K4ZnCd3O6 (P1)

K4ZnCd3O6 was built from K2Cd2O3 (P21/c) by replacing 25% of the Cd by Zn in an ordered pattern.

Method
VASP relaxed the cell in PBEsol, with PBE PAW potentials (O, K_sv, Zn, Cd), a 520 eV cutoff, Gaussian smearing of 0.02 eV. That geometry also served for the hybrid HSE06 (VASP). A copy was also relaxed with the machine-learned potential MACE-MPA-0.

Computing times, on virtual CPUs of a shared server
Method | k-points | One run
PBEsol (VASP) | 5×4×4 | 3.2 min on 4 CPUs
HSE06 (VASP) | 3×2×3 | 8.7 min on 16 CPUs
MACE-MPA-0 | n/a | under 1 s on 1 CPU
One run is the wall time to compute the 14-atom cell from scratch, at fixed geometry with those k-points, plus any analysis of its bands, orbitals and charges, which differs between methods.

Properties
Band gap (eV): PBEsol gives 0.76, HSE06 gives 2.18
Formation energy (eV/atom): PBEsol gives −1.228, MACE-MPA-0 gives −1.304
Volume per atom (Å³): PBEsol gives 17.30, MACE-MPA-0 gives 18.40
Bulk modulus (GPa): MACE-MPA-0 gives 49
Harmonic-mean electron mass (m_e): PBEsol gives 0.196
Harmonic-mean hole mass (m_e): PBEsol gives 0.62

In PBEsol the gap is direct; the valence edge is mainly O p; the conduction edge is mainly Cd s and O s.

Stability
At 0 K, MACE-MPA-0 finds no imaginary vibration at the zone centre.

Structure
The crystal is triclinic (P1). Its primitive cell in POSCAR format:
K4ZnCd3O6
1.0
6.2941 -0.0522 0.1217
-0.0536 6.5861 -0.0474
-3.0263 -0.0171 5.7854
O K Zn Cd
6 4 1 3
Direct
0.9877 0.4812 0.5121
0.3712 0.3945 0.2597
0.6291 0.8908 0.2151
0.5954 0.6352 0.741
0.9947 0.9833 0.9929
0.435 0.0999 0.7747
0.1954 0.6548 0.9217
0.1593 0.8496 0.4229
0.8384 0.3529 0.0795
0.7876 0.1461 0.576
0.6802 0.8825 0.9322
0.6611 0.6323 0.4328
0.3341 0.1205 0.0592
0.3309 0.3765 0.5802

Zn has 4 O at 1.94 to 2.04 Å; Cd has 4 O at 2.13 to 2.28 Å.